Relaxed structures from a DFT study of La on Mo's site in MoS2 (P63/mmc)

They can include metastable forms and reference structures, such as a clean host or a free molecule. Learned potentials proposed many of the starting structures, and made any amorphous part.

A periodic cell (LaMo17S36, charge -1, net moment 2 μB), relaxed in HSE06:
54
Lattice="9.5196 0 0 4.7598 8.2442 0 0 0 12.4361" pbc="T T T"
S 1.849 0.764 1.455
S 7.687 0.775 1.463
S 4.768 0.891 1.526
S 9.518 3.977 1.457
S 7.958 6.433 1.541
S 11.088 6.439 1.528
S 3.142 3.649 1.602
S 6.363 3.659 1.599
S 4.761 6.422 1.596
Mo 3.276 1.763 3.106
Mo 6.25 1.785 3.106
La 9.527 1.835 3.101
Mo 4.751 4.571 3.106
Mo 7.92 4.695 3.106
Mo 11.098 4.707 3.106
Mo 6.425 7.258 3.105
Mo 9.523 7.332 3.106
Mo 12.614 7.265 3.105
S 3.143 3.649 4.609
S 6.363 3.659 4.612
S 4.761 6.422 4.615
S 7.69 0.776 4.746
S 4.769 0.89 4.686
S 7.957 6.433 4.671
S 11.089 6.438 4.684
S 1.847 0.765 4.753
S 9.518 3.972 4.754
S 3.175 1.834 7.79
S 6.346 1.833 7.79
S 9.521 1.833 7.788
S 4.76 4.581 7.787
S 7.93 4.581 7.79
S 11.109 4.582 7.79
S 6.346 7.327 7.791
S 9.52 7.33 7.79
S 12.694 7.329 7.789
Mo 1.591 0.92 9.324
Mo 4.764 0.921 9.324
Mo 7.938 0.921 9.324
Mo 3.179 3.669 9.324
Mo 6.349 3.668 9.324
Mo 9.524 3.669 9.323
Mo 4.763 6.414 9.323
Mo 7.936 6.416 9.324
Mo 11.111 6.416 9.323
S 3.175 1.834 10.858
S 6.347 1.833 10.858
S 9.521 1.833 10.86
S 4.76 4.58 10.861
S 7.931 4.581 10.856
S 11.109 4.582 10.857
S 6.345 7.326 10.857
S 9.521 7.328 10.858
S 12.694 7.328 10.858

A periodic cell (LaMo17S36, charge -2, net moment 1 μB), relaxed in HSE06:
54
Lattice="9.5196 0 0 4.7598 8.2442 0 0 0 12.4361" pbc="T T T"
S 7.67 0.769 1.447
S 1.831 0.778 1.454
S 4.75 0.904 1.548
S 9.518 3.94 1.46
S 7.962 6.428 1.542
S 3.183 3.673 1.594
S 6.366 3.661 1.595
S 4.764 6.441 1.597
S 11.085 6.411 1.55
Mo 3.24 1.811 3.105
Mo 6.254 1.796 3.105
La 9.505 1.815 3.103
Mo 4.775 4.593 3.105
Mo 11.118 4.647 3.105
Mo 7.928 4.683 3.106
Mo 6.438 7.271 3.105
Mo 9.514 7.326 3.106
Mo 12.61 7.269 3.105
S 3.184 3.672 4.617
S 6.366 3.66 4.615
S 4.765 6.441 4.614
S 4.75 0.903 4.663
S 7.962 6.427 4.669
S 11.086 6.41 4.661
S 1.83 0.778 4.754
S 7.673 0.769 4.761
S 9.518 3.937 4.751
S 3.176 1.834 7.789
S 6.346 1.834 7.789
S 9.521 1.833 7.787
S 4.761 4.582 7.785
S 7.932 4.582 7.789
S 11.109 4.582 7.788
S 6.346 7.328 7.79
S 9.52 7.33 7.788
S 12.694 7.329 7.788
Mo 1.592 0.92 9.324
Mo 4.764 0.921 9.325
Mo 7.938 0.921 9.324
Mo 3.179 3.669 9.324
Mo 6.349 3.669 9.324
Mo 9.524 3.669 9.324
Mo 4.764 6.415 9.324
Mo 7.936 6.416 9.324
Mo 11.112 6.416 9.323
S 3.175 1.834 10.86
S 6.347 1.834 10.86
S 9.521 1.833 10.861
S 4.762 4.581 10.863
S 7.932 4.581 10.858
S 11.109 4.582 10.859
S 6.346 7.327 10.859
S 9.521 7.328 10.86
S 12.694 7.328 10.859

A periodic cell (LaMo17S36, charge -3), relaxed in HSE06:
54
Lattice="9.5196 0 0 4.7598 8.2442 0 0 0 12.4361" pbc="T T T"
S 1.802 0.784 1.448
S 7.682 0.777 1.445
S 9.508 3.914 1.448
S 4.744 0.893 1.551
S 3.154 3.655 1.606
S 6.34 3.655 1.602
S 4.747 6.418 1.605
S 7.93 6.412 1.57
S 11.076 6.413 1.555
Mo 3.226 1.786 3.115
Mo 6.246 1.793 3.113
La 9.49 1.811 3.12
Mo 4.746 4.575 3.114
Mo 7.911 4.64 3.113
Mo 11.09 4.646 3.113
Mo 6.388 7.277 3.115
Mo 9.503 7.32 3.113
Mo 12.609 7.263 3.114
S 3.154 3.656 4.621
S 6.341 3.655 4.623
S 4.746 6.417 4.625
S 4.745 0.891 4.676
S 7.931 6.411 4.656
S 11.075 6.412 4.671
S 1.807 0.78 4.786
S 7.675 0.77 4.788
S 9.51 3.922 4.784
S 3.176 1.834 7.795
S 6.347 1.834 7.795
S 9.522 1.834 7.792
S 4.761 4.583 7.79
S 7.931 4.581 7.795
S 11.11 4.582 7.794
S 6.346 7.328 7.795
S 9.52 7.33 7.794
S 12.695 7.331 7.793
Mo 1.592 0.92 9.331
Mo 4.765 0.921 9.333
Mo 7.939 0.921 9.332
Mo 3.18 3.669 9.332
Mo 6.348 3.668 9.332
Mo 9.525 3.67 9.332
Mo 4.763 6.414 9.332
Mo 7.935 6.415 9.331
Mo 11.112 6.417 9.331
S 3.176 1.834 10.87
S 6.349 1.833 10.87
S 9.522 1.834 10.871
S 4.762 4.581 10.873
S 7.932 4.58 10.868
S 11.11 4.582 10.868
S 6.346 7.328 10.868
S 9.521 7.327 10.869
S 12.695 7.329 10.868

A periodic cell (LaMo17S36, charge -1), relaxed in HSE06:
54
Lattice="9.5196 0 0 4.7598 8.2442 0 0 0 12.4361" pbc="T T T"
S 1.836 0.775 1.481
S 7.655 0.759 1.458
S 9.52 3.944 1.493
S 7.966 6.43 1.538
S 4.747 0.903 1.554
S 3.188 3.676 1.592
S 6.37 3.659 1.595
S 4.764 6.446 1.595
S 11.081 6.411 1.55
Mo 3.24 1.811 3.105
Mo 6.249 1.795 3.106
La 9.489 1.799 3.098
Mo 4.779 4.596 3.105
Mo 7.936 4.694 3.106
Mo 11.115 4.653 3.106
Mo 6.449 7.271 3.103
Mo 9.514 7.325 3.106
Mo 12.603 7.262 3.104
S 3.188 3.675 4.619
S 6.369 3.658 4.616
S 4.766 6.447 4.614
S 1.832 0.777 4.723
S 7.661 0.761 4.748
S 4.747 0.902 4.657
S 9.52 3.937 4.716
S 7.965 6.43 4.673
S 11.083 6.41 4.661
S 3.176 1.834 7.79
S 6.346 1.834 7.79
S 9.521 1.833 7.789
S 4.761 4.582 7.788
S 7.933 4.582 7.79
S 11.109 4.581 7.789
S 6.348 7.329 7.792
S 9.522 7.331 7.79
S 12.694 7.328 7.79
Mo 1.592 0.92 9.325
Mo 4.764 0.922 9.325
Mo 7.937 0.92 9.325
Mo 3.179 3.669 9.325
Mo 6.35 3.669 9.325
Mo 9.524 3.669 9.324
Mo 4.764 6.415 9.324
Mo 7.938 6.417 9.325
Mo 11.111 6.416 9.324
S 3.175 1.835 10.86
S 6.346 1.834 10.86
S 9.521 1.834 10.86
S 4.761 4.582 10.861
S 7.934 4.582 10.858
S 11.109 4.582 10.859
S 6.347 7.328 10.859
S 9.523 7.33 10.859
S 12.694 7.328 10.859

A periodic cell (LaMo17S36, charge +1), relaxed in DD-RSH-CAM:
54
Lattice="9.5196 0 0 4.7598 8.2442 0 0 0 12.4361" pbc="T T T"
S 1.969 0.682 1.43
S 7.592 0.719 1.433
S 9.512 4.103 1.431
S 4.768 0.88 1.532
S 11.078 6.443 1.533
S 3.083 3.611 1.631
S 6.346 3.658 1.623
S 4.756 6.415 1.624
S 7.976 6.436 1.578
La 9.554 1.845 2.837
Mo 6.226 1.766 3.126
Mo 4.708 4.548 3.135
Mo 7.918 4.692 3.108
Mo 6.439 7.254 3.113
Mo 9.532 7.335 3.145
Mo 12.577 7.254 3.128
Mo 3.319 1.747 3.157
Mo 11.103 4.75 3.152
S 6.362 3.661 4.623
S 4.763 6.427 4.625
S 1.786 0.804 4.688
S 7.774 0.824 4.669
S 3.111 3.629 4.66
S 9.523 3.892 4.683
S 7.956 6.423 4.697
S 11.091 6.454 4.749
S 4.791 0.885 4.753
S 3.172 1.826 7.771
S 6.349 1.827 7.77
S 9.521 1.829 7.774
S 4.759 4.578 7.767
S 7.935 4.576 7.77
S 11.105 4.578 7.769
S 6.347 7.331 7.772
S 9.522 7.328 7.771
S 12.692 7.33 7.77
Mo 1.591 0.92 9.307
Mo 4.765 0.92 9.301
Mo 7.938 0.919 9.304
Mo 3.177 3.667 9.298
Mo 6.351 3.667 9.298
Mo 9.524 3.669 9.301
Mo 4.764 6.416 9.296
Mo 7.938 6.416 9.298
Mo 11.111 6.416 9.298
S 3.177 1.835 10.832
S 6.343 1.834 10.832
S 9.519 1.835 10.839
S 4.76 4.579 10.83
S 7.929 4.583 10.829
S 11.108 4.583 10.83
S 6.344 7.323 10.831
S 9.52 7.328 10.832
S 12.694 7.325 10.832

A periodic cell (LaMo17S36, net moment 1 μB), relaxed in DD-RSH-CAM:
54
Lattice="9.5196 0 0 4.7598 8.2442 0 0 0 12.4361" pbc="T T T"
S 1.853 0.756 1.463
S 7.672 0.764 1.461
S 4.763 0.893 1.53
S 9.516 3.986 1.466
S 7.966 6.435 1.537
S 11.085 6.433 1.53
S 3.15 3.655 1.594
S 6.369 3.659 1.597
S 4.763 6.431 1.597
Mo 3.268 1.773 3.106
Mo 6.246 1.779 3.106
La 9.513 1.831 3.099
Mo 4.755 4.572 3.106
Mo 7.925 4.704 3.106
Mo 11.104 4.697 3.106
Mo 6.443 7.262 3.105
Mo 9.521 7.329 3.106
Mo 12.597 7.265 3.106
S 3.151 3.654 4.618
S 6.368 3.657 4.615
S 4.763 6.431 4.614
S 1.849 0.758 4.744
S 7.677 0.765 4.747
S 4.763 0.892 4.682
S 9.517 3.98 4.743
S 7.966 6.434 4.675
S 11.086 6.431 4.682
S 3.175 1.832 7.792
S 6.346 1.833 7.792
S 9.521 1.832 7.79
S 4.761 4.58 7.789
S 7.931 4.58 7.792
S 11.109 4.581 7.791
S 6.347 7.327 7.793
S 9.52 7.33 7.792
S 12.694 7.328 7.791
Mo 1.592 0.92 9.325
Mo 4.765 0.921 9.324
Mo 7.938 0.921 9.324
Mo 3.179 3.669 9.324
Mo 6.35 3.669 9.324
Mo 9.525 3.669 9.323
Mo 4.764 6.415 9.324
Mo 7.937 6.416 9.324
Mo 11.111 6.417 9.323
S 3.175 1.834 10.857
S 6.346 1.833 10.857
S 9.52 1.834 10.858
S 4.76 4.58 10.859
S 7.932 4.581 10.854
S 11.108 4.582 10.855
S 6.346 7.327 10.856
S 9.521 7.329 10.856
S 12.694 7.328 10.856

A periodic cell (LaMo17S36, charge -1, net moment 2 μB), relaxed in DD-RSH-CAM:
54
Lattice="9.5196 0 0 4.7598 8.2442 0 0 0 12.4361" pbc="T T T"
S 1.853 0.762 1.451
S 7.683 0.773 1.459
S 4.769 0.891 1.526
S 9.519 3.981 1.454
S 7.958 6.433 1.543
S 11.088 6.439 1.528
S 3.142 3.649 1.602
S 6.363 3.66 1.6
S 4.761 6.423 1.598
Mo 3.276 1.762 3.106
Mo 6.25 1.784 3.106
La 9.526 1.835 3.101
Mo 4.749 4.57 3.106
Mo 7.922 4.693 3.107
Mo 11.097 4.707 3.106
Mo 6.426 7.261 3.104
Mo 9.523 7.331 3.106
Mo 12.612 7.266 3.105
S 3.142 3.649 4.609
S 6.363 3.659 4.612
S 4.762 6.423 4.614
S 7.686 0.774 4.75
S 4.769 0.89 4.686
S 7.958 6.433 4.669
S 11.089 6.439 4.684
S 1.851 0.763 4.756
S 9.519 3.977 4.757
S 3.175 1.834 7.791
S 6.346 1.833 7.79
S 9.521 1.833 7.788
S 4.76 4.581 7.787
S 7.93 4.581 7.791
S 11.109 4.581 7.79
S 6.345 7.327 7.792
S 9.52 7.33 7.79
S 12.694 7.329 7.79
Mo 1.591 0.92 9.324
Mo 4.764 0.921 9.324
Mo 7.938 0.921 9.324
Mo 3.179 3.669 9.324
Mo 6.348 3.668 9.324
Mo 9.524 3.669 9.323
Mo 4.763 6.414 9.323
Mo 7.936 6.416 9.324
Mo 11.111 6.416 9.323
S 3.175 1.834 10.858
S 6.347 1.833 10.858
S 9.521 1.833 10.859
S 4.76 4.58 10.861
S 7.931 4.58 10.856
S 11.109 4.582 10.856
S 6.345 7.326 10.857
S 9.521 7.328 10.857
S 12.694 7.328 10.857

A periodic cell (LaMo17S36, charge -2, net moment 1 μB), relaxed in DD-RSH-CAM:
54
Lattice="9.5196 0 0 4.7598 8.2442 0 0 0 12.4361" pbc="T T T"
S 7.666 0.767 1.443
S 1.835 0.776 1.45
S 4.75 0.904 1.549
S 9.518 3.945 1.457
S 7.962 6.428 1.543
S 3.183 3.673 1.595
S 6.367 3.661 1.596
S 4.764 6.442 1.598
S 11.085 6.412 1.551
Mo 3.239 1.808 3.105
Mo 6.255 1.794 3.105
La 9.504 1.814 3.103
Mo 4.775 4.593 3.105
Mo 11.115 4.647 3.105
Mo 7.929 4.684 3.106
Mo 6.439 7.272 3.105
Mo 9.514 7.326 3.106
Mo 12.609 7.271 3.105
S 3.183 3.672 4.615
S 6.367 3.66 4.614
S 4.765 6.442 4.613
S 4.75 0.903 4.663
S 7.962 6.428 4.668
S 11.086 6.411 4.66
S 1.834 0.776 4.758
S 7.669 0.767 4.766
S 9.518 3.942 4.753
S 3.176 1.834 7.789
S 6.346 1.834 7.789
S 9.521 1.833 7.787
S 4.761 4.582 7.785
S 7.931 4.581 7.789
S 11.109 4.581 7.788
S 6.346 7.328 7.79
S 9.52 7.33 7.788
S 12.694 7.329 7.788
Mo 1.592 0.92 9.324
Mo 4.764 0.921 9.325
Mo 7.938 0.921 9.324
Mo 3.179 3.669 9.324
Mo 6.349 3.669 9.324
Mo 9.524 3.669 9.324
Mo 4.764 6.415 9.324
Mo 7.937 6.416 9.324
Mo 11.112 6.416 9.323
S 3.175 1.834 10.86
S 6.347 1.833 10.86
S 9.521 1.833 10.861
S 4.762 4.581 10.863
S 7.932 4.581 10.858
S 11.109 4.582 10.858
S 6.346 7.327 10.859
S 9.521 7.328 10.86
S 12.694 7.328 10.859

A periodic cell (LaMo17S36, charge -3), relaxed in DD-RSH-CAM:
54
Lattice="9.5196 0 0 4.7598 8.2442 0 0 0 12.4361" pbc="T T T"
S 1.806 0.783 1.445
S 7.678 0.775 1.442
S 9.509 3.918 1.445
S 4.744 0.892 1.551
S 3.154 3.655 1.608
S 6.341 3.654 1.604
S 4.747 6.42 1.607
S 7.93 6.412 1.571
S 11.075 6.414 1.555
Mo 3.226 1.783 3.115
Mo 6.246 1.79 3.113
La 9.49 1.81 3.12
Mo 4.747 4.575 3.114
Mo 7.914 4.641 3.113
Mo 11.087 4.648 3.112
Mo 6.39 7.279 3.115
Mo 9.502 7.32 3.113
Mo 12.606 7.265 3.114
S 3.153 3.655 4.619
S 6.342 3.654 4.62
S 4.746 6.418 4.623
S 4.745 0.89 4.676
S 7.931 6.411 4.655
S 11.075 6.413 4.671
S 1.812 0.779 4.788
S 7.671 0.767 4.791
S 9.511 3.927 4.786
S 3.176 1.834 7.795
S 6.347 1.834 7.795
S 9.522 1.834 7.792
S 4.761 4.583 7.789
S 7.931 4.581 7.795
S 11.109 4.582 7.794
S 6.345 7.328 7.795
S 9.519 7.33 7.794
S 12.695 7.331 7.793
Mo 1.592 0.92 9.331
Mo 4.765 0.921 9.333
Mo 7.939 0.921 9.332
Mo 3.181 3.67 9.332
Mo 6.348 3.668 9.332
Mo 9.525 3.67 9.332
Mo 4.763 6.414 9.332
Mo 7.935 6.415 9.332
Mo 11.112 6.417 9.331
S 3.176 1.834 10.87
S 6.349 1.833 10.87
S 9.522 1.834 10.871
S 4.762 4.581 10.874
S 7.932 4.58 10.867
S 11.11 4.582 10.868
S 6.346 7.327 10.868
S 9.521 7.327 10.869
S 12.695 7.329 10.868

A periodic cell (LaMo17S36, charge -1), relaxed in DD-RSH-CAM:
54
Lattice="9.5196 0 0 4.7598 8.2442 0 0 0 12.4361" pbc="T T T"
S 1.84 0.774 1.477
S 7.651 0.757 1.453
S 9.52 3.948 1.49
S 7.966 6.429 1.539
S 4.747 0.904 1.556
S 3.188 3.677 1.593
S 6.371 3.659 1.595
S 4.764 6.447 1.595
S 11.082 6.411 1.551
Mo 3.239 1.81 3.104
Mo 6.251 1.794 3.106
La 9.489 1.798 3.098
Mo 4.779 4.596 3.105
Mo 7.937 4.692 3.106
Mo 11.114 4.652 3.106
Mo 6.448 7.272 3.103
Mo 9.514 7.325 3.106
Mo 12.604 7.263 3.104
S 3.189 3.675 4.617
S 6.37 3.658 4.616
S 4.766 6.447 4.614
S 1.836 0.775 4.726
S 4.747 0.903 4.656
S 9.52 3.941 4.72
S 7.965 6.43 4.672
S 11.083 6.41 4.66
S 7.657 0.759 4.753
S 3.176 1.834 7.791
S 6.346 1.834 7.791
S 9.521 1.833 7.79
S 4.761 4.582 7.788
S 7.933 4.582 7.791
S 11.109 4.581 7.79
S 6.348 7.329 7.792
S 9.522 7.331 7.79
S 12.694 7.328 7.79
Mo 1.592 0.921 9.326
Mo 4.765 0.922 9.325
Mo 7.937 0.92 9.325
Mo 3.179 3.669 9.325
Mo 6.35 3.669 9.325
Mo 9.524 3.669 9.324
Mo 4.764 6.415 9.324
Mo 7.938 6.417 9.325
Mo 11.112 6.416 9.324
S 3.175 1.834 10.86
S 6.346 1.834 10.859
S 9.52 1.834 10.86
S 4.761 4.582 10.861
S 7.934 4.582 10.857
S 11.108 4.582 10.858
S 6.347 7.328 10.858
S 9.522 7.33 10.859
S 12.694 7.328 10.858
